Relaxed structures: Gd2O3

The crystal structure of Gd2O3 was changed from P-3m1 to P6/mmm or P321. The composition was held, and the atoms and the lattice relaxed within each structure's symmetry.

Gd2O3 (P6/mmm), spin-polarized, relaxed in PBEsol (VASP):
{"group": "P6/mmm", "cell": {"a": 5.992, "c": 3.079}, "sites": [["Gd", "2d", "1/3", "2/3", 0.5], ["O", "3f", 0, 0.5, 0]]}
